Relaxed structures: CsLiTlBi

One point defect at a time was put into CsLiTlBi: Li vacancy; Tl vacancy; Bi interstitial. The perfect cell has 32 atoms. Its lattice was held, and the atoms relaxed.

CsLiTlBi (R3m), relaxed in r2SCAN:
{"group": "R3m", "cell": {"a": 4.929, "c": 21.578}, "sites": [["Bi", "3a", 0, 0, 0.5352], ["Cs", "3a", 0, 0, 0.001], ["Li", "3a", 0, 0, 0.1942], ["Tl", "3a", 0, 0, 0.7902]]}

A neutral Li vacancy in CsLiTlBi (R3m), 32-atom cell, relaxed in r2SCAN:
{"group": "R3m", "cell": {"a": 9.858, "c": 43.156}, "sites": [["Bi", "3a", 0, 0, 0.2649], ["Bi", "3a", 0, 0, 0.7684], ["Bi", "9b", 0.0003, 0.5002, 0.7675], ["Bi", "9b", 0.1669, 0.3338, 0.6006], ["Cs", "3a", 0, 0, 0.0004], ["Cs", "3a", 0, 0, 0.5006], ["Cs", "9b", 0.167, 0.334, 0.836], ["Cs", "9b", 0.1684, 0.3367, 0.3318], ["Li", "3a", 0, 0, 0.0973], ["Li", "9b", 0.0004, 0.5002, 0.5953], ["Li", "9b", 0.1667, 0.3335, 0.4305], ["Tl", "3a", 0, 0, 0.3949], ["Tl", "3a", 0, 0, 0.898], ["Tl", "9b", 0.0017, 0.5008, 0.3955], ["Tl", "9b", 0.1756, 0.3512, 0.2299]]}

A neutral Li vacancy in CsLiTlBi (R3m), 32-atom cell, relaxed in PBEsol:
{"group": "R3m", "cell": {"a": 9.769, "c": 41.998}, "sites": [["Bi", "3a", 0, 0, 0.2319], ["Bi", "3a", 0, 0, 0.7335], ["Bi", "9b", 0, 0.5, 0.232], ["Bi", "9b", 0.1681, 0.3363, 0.0663], ["Cs", "3a", 0, 0, 0.498], ["Cs", "3a", 0, 0, 0.9999], ["Cs", "9b", 0.0041, 0.502, 0.0009], ["Cs", "9b", 0.1672, 0.3344, 0.8308], ["Li", "3a", 0, 0, 0.903], ["Li", "9b", 0.1667, 0.3334, 0.2368], ["Li", "9b", 0.1673, 0.3347, 0.7382], ["Tl", "3a", 0, 0, 0.1021], ["Tl", "3a", 0, 0, 0.605], ["Tl", "9b", 0.0001, 0.5, 0.6047], ["Tl", "9b", 0.0116, 0.5058, 0.1038]]}

A neutral Tl vacancy in CsLiTlBi (R3m), 32-atom cell, relaxed in r2SCAN:
{"group": "R3m", "cell": {"a": 9.858, "c": 43.156}, "sites": [["Bi", "3a", 0, 0, 0.2673], ["Bi", "3a", 0, 0, 0.7669], ["Bi", "9b", 0.0001, 0.5, 0.2692], ["Bi", "9b", 0.0056, 0.5028, 0.7659], ["Cs", "3a", 0, 0, 0.0022], ["Cs", "3a", 0, 0, 0.4968], ["Cs", "9b", 0.0089, 0.5044, 0.0028], ["Cs", "9b", 0.1672, 0.3344, 0.8329], ["Li", "3a", 0, 0, 0.1001], ["Li", "3a", 0, 0, 0.5989], ["Li", "9b", 0.011, 0.5055, 0.0933], ["Li", "9b", 0.1667, 0.3334, 0.9309], ["Tl", "3a", 0, 0, 0.8964], ["Tl", "9b", 0.1688, 0.3377, 0.7288], ["Tl", "9b", 0.1693, 0.3386, 0.2292]]}

A neutral Tl vacancy in CsLiTlBi (R3m), 32-atom cell, relaxed in PBEsol:
{"group": "R3m", "cell": {"a": 9.769, "c": 41.998}, "sites": [["Bi", "3a", 0, 0, 0.2327], ["Bi", "3a", 0, 0, 0.7328], ["Bi", "9b", 0.0001, 0.5001, 0.7305], ["Bi", "9b", 0.1693, 0.3386, 0.5671], ["Cs", "3a", 0, 0, 0.503], ["Cs", "3a", 0, 0, 0.9974], ["Cs", "9b", 0.0015, 0.5007, 0.4999], ["Cs", "9b", 0.1712, 0.3423, 0.3305], ["Li", "3a", 0, 0, 0.4019], ["Li", "3a", 0, 0, 0.8998], ["Li", "9b", 0.1667, 0.3334, 0.7365], ["Li", "9b", 0.1715, 0.3429, 0.2403], ["Tl", "3a", 0, 0, 0.1038], ["Tl", "9b", 0.004, 0.502, 0.6047], ["Tl", "9b", 0.0058, 0.5029, 0.1043]]}

A neutral Bi interstitial in CsLiTlBi (R3m), 32-atom cell, relaxed in r2SCAN:
{"group": "R3m", "cell": {"a": 9.858, "c": 43.156}, "sites": [["Bi", "3a", 0, 0, 0.2625], ["Bi", "3a", 0, 0, 0.7276], ["Bi", "3a", 0, 0, 0.7966], ["Bi", "9b", 0.1668, 0.3336, 0.5991], ["Bi", "9b", 0.1673, 0.3346, 0.0993], ["Cs", "3a", 0, 0, 0.4968], ["Cs", "3a", 0, 0, 0.9912], ["Cs", "9b", 0.0092, 0.5046, 0.9988], ["Cs", "9b", 0.1882, 0.3764, 0.8352], ["Li", "3a", 0, 0, 0.0966], ["Li", "3a", 0, 0, 0.5978], ["Li", "9b", 0.1673, 0.3346, 0.9271], ["Li", "9b", 0.181, 0.3621, 0.432], ["Tl", "3a", 0, 0, 0.3948], ["Tl", "3a", 0, 0, 0.8906], ["Tl", "9b", 0.1739, 0.3478, 0.2272], ["Tl", "9b", 0.1901, 0.3802, 0.7223]]}

A neutral Bi interstitial in CsLiTlBi (R3m), 32-atom cell, relaxed in PBEsol:
{"group": "R3m", "cell": {"a": 9.769, "c": 41.998}, "sites": [["Bi", "3a", 0, 0, 0.2017], ["Bi", "3a", 0, 0, 0.2728], ["Bi", "3a", 0, 0, 0.7367], ["Bi", "9b", 0.0012, 0.5006, 0.7343], ["Bi", "9b", 0.0024, 0.5012, 0.2335], ["Cs", "3a", 0, 0, 0.0085], ["Cs", "3a", 0, 0, 0.5022], ["Cs", "9b", 0.0456, 0.5228, 0.4983], ["Cs", "9b", 0.1717, 0.3434, 0.3344], ["Li", "3a", 0, 0, 0.4027], ["Li", "3a", 0, 0, 0.9045], ["Li", "9b", 0.0006, 0.5003, 0.407], ["Li", "9b", 0.029, 0.5145, 0.9012], ["Tl", "3a", 0, 0, 0.1107], ["Tl", "3a", 0, 0, 0.6052], ["Tl", "9b", 0.0123, 0.5061, 0.1062], ["Tl", "9b", 0.0446, 0.5223, 0.6109]]}
